Trigonal LiSrCuCl6 from first principles

LiSrCuCl6 was modelled from LiSrCuF6 (P312) by replacing F by Cl.

How was it computed?
The geometry is from r2SCAN (our DFT code, 500 eV cutoff) under symmetry constraints. Values from the hybrid HSE06 (our DFT code) and PBEsol (our DFT code) follow a separate relaxation.

Computing times, on virtual CPUs of a shared AMD EPYC server
Method | k-points | One run
r2SCAN (our DFT code) | 8×8×7 | 3.8 min on 1 CPU
PBEsol (our DFT code) | 8×8×7 | 2.4 min on 1 CPU
TM (VASP) | 8×8×7 | not given
r2SCAN+D4 (our DFT code) | 8×8×7 | 3 min on 1 CPU
HSE06 (our DFT code) | 3×3×3 | 70 s on 2 CPUs
HISS (our DFT code) | 3×3×3 | 2 min on 2 CPUs
PBEsol+DMFT (w2dynamics) | 6×6×6 | not given
One run is the wall time to compute the 9-atom cell from scratch, at fixed geometry with those k-points, plus any analysis of its bands, orbitals and charges, which differs between methods. Semilocal runs correct the energies, forces and stresses of HSE06 (our DFT code) and HISS (our DFT code) for a coarse k-mesh, and a single run's time leaves them out. DMFT's k-points and times are for primitive cells, which can have fewer atoms, and one run covers its bands and all the iterations of its loop.

The HSE06 k-mesh is coarse, which can put its gap about 0.05 eV off. Bulk LiSrCuCl6 was computed with parallel spins. At its relaxed geometry under PBEsol, the lower of two antiparallel starts ends within 15 meV per magnetic atom, so the true order is left open. A review of the runs doubts the band gap, spin moment per atom, volume per atom and formation energy from PBEsol (SIESTA), as the run may have ended in a false, metastable or unconverged electronic or spin state.

Where are the atoms?
data_LiSrCuCl6
_symmetry_space_group_name_H-M 'P312'
_symmetry_Int_Tables_number 149
_cell_length_a 6.336
_cell_length_b 6.336
_cell_length_c 6.227
_cell_angle_alpha 90
_cell_angle_beta 90
_cell_angle_gamma 120
loop_
_atom_site_label
_atom_site_fract_x
_atom_site_fract_y
_atom_site_fract_z
Li1 0 0 0
Cl1 0.3517 0.308 0.2194
Cu1 0.6667 0.3333 0
Sr1 0.3333 0.6667 0.5

What does the calculation predict?
Method | Band gap (eV) | Formation energy (eV/atom) | Spin moment per atom (μB) | Volume per atom (Å³)
r2SCAN | 0.73 | −1.592 | 0.22 | 24.05
HSE06 | 1.60 | −1.427 | 0.22 | 24.29
PBEsol | 0.30 | −1.379 | 0.22 | 23.31

In r2SCAN the valence edge is mainly Cl p; the conduction edge is mainly Cl p and Cu d. Local-orbital PBEsol in the program SIESTA disagrees on the spin moment per atom, giving 0.00 μB. The hybrid HISS in our DFT code disagrees on the band gap, giving 2.01 eV. Dynamical mean-field theory (PBEsol+DMFT in w2dynamics; U = 9.4 eV and J = 0.98 eV on Cu d; a static U of 4 eV on Cl p) describes the paramagnet at 600 K. Such results depend on U and J, and some true Mott insulators stay metals. The paramagnet is a metal whose quasiparticles are damped, so its mass enhancement is rough. It has a mass enhancement of 1.8 and no large unscreened d moment.

What is known of its stability?
At 0 K, r2SCAN finds no imaginary vibration at the zone centre.